Li2MgI4 (C2/m)

This crystal was derived from Li2CaI4 (C2/m) by replacing Ca by Mg.

How was it computed?
Our DFT code relaxed the cell in HSE06, with our DFT code's soft PAW datasets, plane waves to 420 eV, Gaussian smearing of 0.02 eV. That geometry also served for G0W0@r2SCAN (VASP).

Computing times, on virtual CPUs of a shared AMD EPYC server
Method | k-points | One run
HSE06 (our DFT code) | 6×6×3 | 56 s on 4 CPUs
r2SCAN (our DFT code) | 6×6×3 | 67 s on 1 CPU
MS2 (GPAW) | 6×6×3 | not given
LC-ωPBE (our DFT code) | 4×4×2 | 88 s on 1 CPU
G0W0@r2SCAN (VASP) | 4×4×2 | not given
evGW0@r2SCAN (VASP) | 2×2×1 | not given
G0W0+BSE (VASP) | 5×5×3 | not given
One run is the wall time to compute the 7-atom cell from scratch, at fixed geometry with those k-points, plus any analysis of its bands, orbitals and charges, which differs between methods. Semilocal runs correct the energies, forces and stresses of LC-ωPBE (our DFT code) for a coarse k-mesh, and a single run's time leaves them out. The time of a method with +BSE in its name includes its semilocal bands and screening, but not the run whose gap it borrows.

The G0W0@r2SCAN gap is rough, as its basis and k-mesh aren't fully converged. Spin-orbit coupling is left out of the properties listed below, though the crystal holds I. The formation energy's elemental references include the I2 molecule.

What does the calculation predict?
Band gap (eV): HSE06 gives 4.25, G0W0@r2SCAN gives 5.37
Formation energy (eV/atom): HSE06 gives −1.327
Volume per atom (Å³): HSE06 gives 33.66

In HSE06 the gap is direct. The self-consistent evGW0@r2SCAN in the program VASP gives a band gap of 5.54 eV. LC-ωPBE typically makes a semiconductor's gap 4.5 eV too wide. The hybrid LC-ωPBE in our DFT code disagrees on the band gap, giving 9.02 eV. WC in the program GPAW has no result, as its relaxation didn't settle in 14 steps. HLE17 in the program VASP has no result, as it failed a test of convergence. Excitons were added by the Bethe-Salpeter equation (G0W0+BSE, in VASP), on r2SCAN bands moved rigidly to the gap of G0W0@r2SCAN. The equation's k-mesh and limited bands can put its refractive index 5% off, or 10% near the absorption edge. Too narrow a borrowed gap puts the excitons too low by as much, and an index too high. In G0W0+BSE, the mean refractive index at 589 nm is 1.99.

What is known of its stability?
At 0 K, HSE06 finds no imaginary vibration at the zone centre.

Where are the atoms?
The crystal is monoclinic (C2/m). Its primitive cell in JSON:
{"lattice_angstrom": [[7.2716, -2.1745, -0.0444], [7.2716, 2.1745, -0.0444], [-1.7696, 0.0, 7.4615]], "species": ["Li", "Li", "Mg", "I", "I", "I", "I"], "fractional": [[0.3263, 0.3263, 0.41], [0.6737, 0.6737, 0.59], [0.0, 0.0, 0.0], [0.1283, 0.1283, 0.3694], [0.8717, 0.8717, 0.6306], [0.387, 0.387, 0.0976], [0.613, 0.613, 0.9024]]}